Relaxed structures: LiPF6

Films of LiPF6 were cut with (001) or (110) faces. Each has the bulk's composition, and bare surfaces. Indices refer to the conventional cell of the ordered crystal (Fm-3m). The in-plane lattice was held at the bulk's, and all atoms relaxed.

LiPF6 (Fm-3m), relaxed in HSE06:
{"group": "Fm-3m", "cell": {"a": 7.312}, "sites": [["F", "24e", 0, 0, 0.2801], ["Li", "4a", 0, 0, 0], ["P", "4b", 0, 0, 0.5]]}

LiPF6 (Fm-3m), relaxed in PBEsol:
{"group": "Fm-3m", "cell": {"a": 7.321}, "sites": [["F", "24e", 0, 0, 0.2786], ["Li", "4a", 0, 0, 0], ["P", "4b", 0, 0, 0.5]]}

LiPF6 (Fm-3m), relaxed in r2SCAN:
{"group": "Fm-3m", "cell": {"a": 7.251}, "sites": [["F", "24e", 0, 0, 0.2776], ["Li", "4a", 0, 0, 0], ["P", "4b", 0, 0, 0.5]]}

LiPF6 (Fm-3m), relaxed in r2SCAN+D4:
{"group": "Fm-3m", "cell": {"a": 7.219}, "sites": [["F", "24e", 0, 0, 0.2768], ["Li", "4a", 0, 0, 0], ["P", "4b", 0, 0, 0.5]]}

The (001) surface of LiPF6 (Fm-3m), 14.6 Å film, relaxed in HSE06:
32
Lattice="5.1708 0 0 0 5.1708 0 0 0 27.2229" pbc="T T F"
F 0 0 6.461
P 0 0 8.03
F 1.145 1.145 8.06
F 4.026 1.145 8.06
F 1.145 4.026 8.06
F 4.026 4.026 8.06
Li 2.585 2.585 8.282
F 0 0 9.655
F 2.585 2.585 10.193
Li 0 0 11.698
F 1.449 1.449 11.796
F 3.722 1.449 11.796
P 2.585 2.585 11.807
F 1.449 3.722 11.796
F 3.722 3.722 11.796
F 2.585 2.585 13.408
F 0 0 13.815
P 0 0 15.416
F 1.137 1.137 15.426
F 4.034 1.137 15.426
F 1.137 4.034 15.426
F 4.034 4.034 15.426
Li 2.585 2.585 15.525
F 0 0 17.03
F 2.585 2.585 17.568
Li 0 0 18.941
F 1.44 1.44 19.163
F 3.731 1.44 19.163
P 2.585 2.585 19.193
F 1.44 3.731 19.163
F 3.731 3.731 19.163
F 2.585 2.585 20.762

The (001) surface of LiPF6 (Fm-3m), 14.6 Å film, relaxed in PBEsol:
32
Lattice="5.1765 0 0 0 5.1765 0 0 0 27.2229" pbc="T T F"
F 0 0 6.42
P 0 0 8.001
F 1.155 1.155 8.032
F 4.022 1.155 8.032
F 1.155 4.022 8.032
F 4.022 4.022 8.032
Li 2.588 2.588 8.258
F 0 0 9.638
F 2.588 2.588 10.173
Li 0 0 11.679
F 1.442 1.442 11.788
F 3.734 1.442 11.788
P 2.588 2.588 11.8
F 1.442 3.734 11.788
F 3.734 3.734 11.788
F 2.588 2.588 13.412
F 0 0 13.811
P 0 0 15.423
F 1.146 1.146 15.435
F 4.03 1.146 15.435
F 1.146 4.03 15.435
F 4.03 4.03 15.435
Li 2.588 2.588 15.544
F 0 0 17.05
F 2.588 2.588 17.584
Li 0 0 18.965
F 1.434 1.434 19.191
F 3.743 1.434 19.191
P 2.588 2.588 19.222
F 1.434 3.743 19.191
F 3.743 3.743 19.191
F 2.588 2.588 20.803

The (001) surface of LiPF6 (Fm-3m), 14.6 Å film, relaxed in r2SCAN:
32
Lattice="5.1275 0 0 0 5.1275 0 0 0 27.2229" pbc="T T F"
F 0 0 6.507
P 0 0 8.08
F 1.149 1.149 8.11
F 3.979 1.149 8.11
F 1.149 3.979 8.11
F 3.979 3.979 8.11
Li 2.564 2.564 8.306
F 0 0 9.708
F 2.564 2.564 10.207
Li 0 0 11.726
F 1.424 1.424 11.815
F 3.704 1.424 11.815
P 2.564 2.564 11.825
F 1.424 3.704 11.815
F 3.704 3.704 11.815
F 2.564 2.564 13.43
F 0 0 13.793
P 0 0 15.398
F 1.14 1.14 15.408
F 3.987 1.14 15.408
F 1.14 3.987 15.408
F 3.987 3.987 15.408
Li 2.564 2.564 15.496
F 0 0 17.015
F 2.564 2.564 17.515
Li 0 0 18.917
F 1.415 1.415 19.112
F 3.712 1.415 19.112
P 2.564 2.564 19.143
F 1.415 3.712 19.112
F 3.712 3.712 19.112
F 2.564 2.564 20.716

The (001) surface of LiPF6 (Fm-3m), 14.6 Å film, relaxed in r2SCAN+D4:
32
Lattice="5.1044 0 0 0 5.1044 0 0 0 27.2229" pbc="T T F"
F 0 0 6.531
P 0 0 8.104
F 1.148 1.148 8.134
F 3.957 1.148 8.134
F 1.148 3.957 8.134
F 3.957 3.957 8.134
Li 2.552 2.552 8.321
F 0 0 9.731
F 2.552 2.552 10.217
Li 0 0 11.739
F 1.413 1.413 11.823
F 3.691 1.413 11.823
P 2.552 2.552 11.832
F 1.413 3.691 11.823
F 3.691 3.691 11.823
F 2.552 2.552 13.437
F 0 0 13.786
P 0 0 15.39
F 1.139 1.139 15.4
F 3.965 1.139 15.4
F 1.139 3.965 15.4
F 3.965 3.965 15.4
Li 2.552 2.552 15.484
F 0 0 17.006
F 2.552 2.552 17.492
Li 0 0 18.902
F 1.404 1.404 19.089
F 3.7 1.404 19.089
P 2.552 2.552 19.119
F 1.404 3.7 19.089
F 3.7 3.7 19.089
F 2.552 2.552 20.692

The (110) surface of LiPF6 (Fm-3m), 12.9 Å film, relaxed in HSE06:
40
Lattice="5.1708 0 0 0 7.3126 0 0 0 25.6455" pbc="T T F"
F 1.451 0 6.491
F 3.72 0 6.491
P 2.585 0 7.575
F 2.585 1.647 7.616
F 2.585 5.666 7.616
Li 2.585 3.656 7.937
F 1.462 0 8.753
F 3.709 0 8.753
F 1.129 3.656 9.106
F 4.041 3.656 9.106
Li 0 0 10.106
F 0 2.057 10.25
P 0 3.656 10.264
F 0 5.256 10.25
F 1.142 3.656 11.386
F 4.029 3.656 11.386
F 1.449 0 11.686
F 3.721 0 11.686
P 2.585 0 12.823
F 2.585 1.615 12.823
Li 2.585 3.656 12.823
F 2.585 5.698 12.823
F 1.449 0 13.959
F 3.721 0 13.959
F 1.142 3.656 14.26
F 4.029 3.656 14.26
F 0 2.057 15.395
P 0 3.656 15.382
F 0 5.256 15.395
Li 0 0 15.54
F 1.129 3.656 16.539
F 4.041 3.656 16.539
F 1.462 0 16.892
F 3.709 0 16.892
Li 2.585 3.656 17.708
F 2.585 1.647 18.03
F 2.585 5.666 18.03
P 2.585 0 18.071
F 1.451 0 19.155
F 3.72 0 19.155

The (110) surface of LiPF6 (Fm-3m), 12.9 Å film, relaxed in PBEsol:
40
Lattice="5.1765 0 0 0 7.3207 0 0 0 25.6455" pbc="T T F"
F 1.444 0 6.474
F 3.732 0 6.474
P 2.588 0 7.565
F 2.588 1.662 7.607
F 2.588 5.658 7.607
Li 2.588 3.66 7.919
F 1.456 0 8.755
F 3.72 0 8.755
F 1.138 3.66 9.098
F 4.039 3.66 9.098
Li 0 0 10.11
F 0 2.048 10.251
P 0 3.66 10.264
F 0 5.272 10.251
F 1.151 3.66 11.394
F 4.026 3.66 11.394
F 1.443 0 11.677
F 3.734 0 11.677
P 2.588 0 12.823
F 2.588 1.628 12.823
Li 2.588 3.66 12.823
F 2.588 5.693 12.823
F 1.443 0 13.968
F 3.734 0 13.968
F 1.151 3.66 14.251
F 4.026 3.66 14.251
F 0 2.048 15.394
P 0 3.66 15.381
F 0 5.272 15.394
Li 0 0 15.536
F 1.138 3.66 16.548
F 4.039 3.66 16.548
F 1.456 0 16.891
F 3.72 0 16.891
Li 2.588 3.66 17.726
F 2.588 1.662 18.039
F 2.588 5.658 18.039
P 2.588 0 18.08
F 1.444 0 19.171
F 3.732 0 19.171

The (110) surface of LiPF6 (Fm-3m), 12.9 Å film, relaxed in r2SCAN:
40
Lattice="5.1275 0 0 0 7.2514 0 0 0 25.6455" pbc="T T F"
F 1.426 0 6.53
F 3.702 0 6.53
P 2.564 0 7.616
F 2.564 1.653 7.656
F 2.564 5.598 7.656
Li 2.564 3.626 7.935
F 1.437 0 8.798
F 3.69 0 8.798
F 1.133 3.626 9.131
F 3.994 3.626 9.131
Li 0 0 10.157
F 0 2.021 10.278
P 0 3.626 10.289
F 0 5.231 10.278
F 1.144 3.626 11.415
F 3.983 3.626 11.415
F 1.424 0 11.683
F 3.704 0 11.683
P 2.564 0 12.823
F 2.564 1.618 12.823
Li 2.564 3.626 12.823
F 2.564 5.633 12.823
F 1.424 0 13.963
F 3.704 0 13.963
F 1.144 3.626 14.23
F 3.983 3.626 14.23
F 0 2.021 15.368
P 0 3.626 15.356
F 0 5.231 15.368
Li 0 0 15.488
F 1.133 3.626 16.514
F 3.994 3.626 16.514
F 1.437 0 16.848
F 3.69 0 16.848
Li 2.564 3.626 17.71
P 2.564 0 18.029
F 2.564 1.653 17.989
F 2.564 5.598 17.989
F 1.426 0 19.116
F 3.702 0 19.116

The (110) surface of LiPF6 (Fm-3m), 12.9 Å film, relaxed in r2SCAN+D4:
40
Lattice="5.1044 0 0 0 7.2188 0 0 0 25.6455" pbc="T T F"
F 1.414 0 6.548
F 3.69 0 6.548
P 2.552 0 7.635
F 2.552 1.652 7.673
F 2.552 5.566 7.673
Li 2.552 3.609 7.941
F 1.427 0 8.815
F 3.677 0 8.815
F 1.132 3.609 9.144
F 3.972 3.609 9.144
Li 0 0 10.174
F 0 2.006 10.29
P 0 3.609 10.3
F 0 5.213 10.29
F 1.143 3.609 11.426
F 3.961 3.609 11.426
F 1.413 0 11.683
F 3.691 0 11.683
P 2.552 0 12.823
F 2.552 1.616 12.823
Li 2.552 3.609 12.823
F 2.552 5.603 12.823
F 1.413 0 13.962
F 3.691 0 13.962
F 1.143 3.609 14.22
F 3.961 3.609 14.22
P 0 3.609 15.345
F 0 2.006 15.356
F 0 5.213 15.356
Li 0 0 15.471
F 1.132 3.609 16.502
F 3.972 3.609 16.502
F 1.427 0 16.83
F 3.677 0 16.83
Li 2.552 3.609 17.704
P 2.552 0 18.011
F 2.552 1.652 17.972
F 2.552 5.566 17.972
F 1.414 0 19.097
F 3.69 0 19.097
